Relaxed structures: Ba5Ag3

In Ba5Ag3, one Ba atom in 20 (14-fold site) was replaced by Ca or La. All runs used one cell of 32 atoms, in which the atoms and the lattice relaxed.

Ba5Ag3 (P63/mcm), relaxed in r2SCAN (VASP):
{"group": "P6_3/mcm", "cell": {"a": 10.006, "c": 7.564}, "sites": [["Ag", "6g", 0, 0.3912, 0.25], ["Ba", "4d", "1/3", "2/3", 0], ["Ba", "6g", 0, 0.2613, 0.75]]}

Ba5Ag3 (P63/mcm), relaxed in PBEsol (GPAW):
{"group": "P6_3/mcm", "cell": {"a": 9.85, "c": 7.32}, "sites": [["Ag", "6g", 0, 0.3919, 0.75], ["Ba", "4d", "1/3", "2/3", 0], ["Ba", "6g", 0, 0.2613, 0.25]]}

Ca substituting for Ba (14-fold site) in Ba5Ag3 (P63/mcm), 1 in 20, relaxed in r2SCAN (VASP):
{"group": "P312", "cell": {"a": 9.97, "c": 15.062}, "sites": [["Ag", "6l", 0.0074, 0.3982, 0.8875], ["Ag", "6l", 0.3912, 0.0002, 0.3738], ["Ba", "1d", "1/3", "2/3", 0.5], ["Ba", "1e", "2/3", "1/3", 0], ["Ba", "1f", "2/3", "1/3", 0.5], ["Ba", "2h", "1/3", "2/3", 0.2481], ["Ba", "2i", "2/3", "1/3", 0.2489], ["Ba", "6l", 0.0032, 0.2654, 0.122], ["Ba", "6l", 0.2607, 0.0006, 0.625], ["Ca", "1c", "1/3", "2/3", 0]]}

Ca substituting for Ba (14-fold site) in Ba5Ag3 (P63/mcm), 1 in 20, relaxed in PBEsol (GPAW):
{"group": "P312", "cell": {"a": 9.826, "c": 14.545}, "sites": [["Ag", "6l", 0.0078, 0.3994, 0.8876], ["Ag", "6l", 0.3916, 0.0006, 0.3743], ["Ba", "1d", "1/3", "2/3", 0.5], ["Ba", "1e", "2/3", "1/3", 0], ["Ba", "1f", "2/3", "1/3", 0.5], ["Ba", "2h", "1/3", "2/3", 0.2482], ["Ba", "2i", "2/3", "1/3", 0.2489], ["Ba", "6l", 0.0019, 0.2637, 0.1228], ["Ba", "6l", 0.261, 0.0002, 0.6247], ["Ca", "1c", "1/3", "2/3", 0]]}

La substituting for Ba (14-fold site) in Ba5Ag3 (P63/mcm), 1 in 20, relaxed in r2SCAN (VASP):
{"group": "P312", "cell": {"a": 9.963, "c": 15.06}, "sites": [["Ag", "6l", 0.0115, 0.4029, 0.8931], ["Ag", "6l", 0.3917, 0.0006, 0.3736], ["Ba", "1d", "1/3", "2/3", 0.5], ["Ba", "1e", "2/3", "1/3", 0], ["Ba", "1f", "2/3", "1/3", 0.5], ["Ba", "2h", "1/3", "2/3", 0.2434], ["Ba", "2i", "2/3", "1/3", 0.2479], ["Ba", "6l", 0.001, 0.2624, 0.1239], ["Ba", "6l", 0.2597, 0.0001, 0.6241], ["La", "1c", "1/3", "2/3", 0]]}

La substituting for Ba (14-fold site) in Ba5Ag3 (P63/mcm), 1 in 20, relaxed in PBEsol (GPAW):
{"group": "P312", "cell": {"a": 9.807, "c": 14.585}, "sites": [["Ag", "6l", 0.0115, 0.4046, 0.894], ["Ag", "6l", 0.3923, 0.0006, 0.3745], ["Ba", "1d", "1/3", "2/3", 0.5], ["Ba", "1e", "2/3", "1/3", 0], ["Ba", "1f", "2/3", "1/3", 0.5], ["Ba", "2h", "1/3", "2/3", 0.2447], ["Ba", "2i", "2/3", "1/3", 0.2478], ["Ba", "6l", 0.0002, 0.2599, 0.6239], ["Ba", "6l", 0.0004, 0.2606, 0.1247], ["La", "1c", "1/3", "2/3", 0]]}
